Relaxed structures: Hg2Zn2SeSTe2

In Hg2Zn2SeSTe2, every Hg atom was replaced by Be, Cd or Pb. Each began in the structure of Hg2Zn2SeSTe2, and the atoms and the lattice relaxed within its symmetry.

Cd2Zn2SeSTe2 (P3m1), held on the lattice of Hg2Zn2SeSTe2, relaxed in PBEsol (GPAW):
{"group": "P3m1", "cell": {"a": 4.264, "c": 13.948}, "sites": [["Cd", "1c", "2/3", "1/3", 0.2367], ["Cd", "1c", "2/3", "1/3", 0.7469], ["S", "1b", "1/3", "2/3", 0.1816], ["Se", "1b", "1/3", "2/3", 0.6797], ["Te", "1c", "2/3", "1/3", 0.4387], ["Te", "1c", "2/3", "1/3", 0.9482], ["Zn", "1b", "1/3", "2/3", 0.0144], ["Zn", "1b", "1/3", "2/3", 0.5038]]}
